Computed properties of IrRhPt2 (P3m1)

This crystal was derived from IrRhAl2 (P3m1; itself made from Rh by substitution) by replacing Al by Pt.

How was it computed?
The DFT code relaxed the cell in PBEsol, with the DFT code's soft PAW datasets, plane waves to 420 eV, Gaussian smearing of 0.1 eV. A copy was also relaxed with the machine-learned potential PET-OMat-S.

Computing times, on virtual CPUs of a shared Intel Xeon (Granite Rapids) server
Method | k-points | Work | Runs | Total CPU time
PBEsol | 15×15×4 | 5 cells of 4 atoms, relaxed, some with phonons, elastic constants, plasma energy and resistivity | 186 | 28 h
r2SCAN | 15×15×4 | 5 cells of 4 atoms, relaxed, some with phonons, elastic constants and plasma energy | 107 | 6.5 h
PET-OMat-S | n/a | 5 cells of 4 atoms, relaxed, some with phonons and elastic constants | 155 | 0.8 min
This crystal was computed as one of a series. A total includes any relaxation, mostly from another method's geometry, and further runs for band edges, spin states, other properties or references, whose cells and meshes can differ.

The plasma energy is the unscreened one, from the bands' slopes on the Fermi surface, which was sampled on a fine grid of its own, and not on the k-mesh. It is not the plasmon's energy, which is shifted by transitions between bands. Among metals that have been measured, Drude fits to optical data mostly come within 10% of such values for simple and noble metals. They are up to about 40% lower for transition metals and their compounds, and lower still for strongly correlated ones. The mean over directions is a root mean square. Spin-orbit coupling can matter with Ir and Pt: in tests on metals with 5d elements, it lowered the plasma energy by 5% typically and 17% at most. The resistivity is only the part that phonons cause in a perfect, ordered crystal, by the Boltzmann equation with harmonic phonons and no thermal expansion. In tests, half of 39 compounds measured 1.2 to 2 times PBEsol's, in part from their defects. A third measured more, carbides often several times as much, and a few somewhat less. Spin-orbit coupling is left out, and can matter with Ir or Pt: in tests with Ta, W, Re, Ir and Pt, leaving it out put the resistivity 4 to 36% low. The mean over directions is the inverse of the mean conductivity, and is near a polycrystal's value.

Where are the atoms?
The crystal is trigonal (P3m1). Its primitive cell in JSON:
{"lattice_angstrom": [[2.7255, 0.0, 0.0], [-1.3627, 2.3603, 0.0], [0.0, 0.0, 8.9849]], "species": ["Pt", "Pt", "Rh", "Ir"], "fractional": [[0.0, 0.0, 0.4941], [0.6667, 0.3333, 0.756], [0.3333, 0.6667, 0.2427], [0.0, 0.0, 0.0072]]}

What is known of its stability?
At 0 K, PBEsol finds no imaginary vibration in a supercell of 72 atoms. In PBEsol it is unstable against its elements.

What does the calculation predict?
Property | PBEsol | PET-OMat-S
Formation energy (eV/atom) | 0.033 | 0.023
Volume per atom (Å³) | 14.45 | 14.98
Resistivity from phonons at 300 K (mean over directions), in μΩ cm | 13.1 | n/a
Drude plasma energy (mean over directions), in eV | 6.70 | n/a

It has no band gap in PBEsol, and the states at the Fermi level are mainly Pt d, Rh d and Ir d.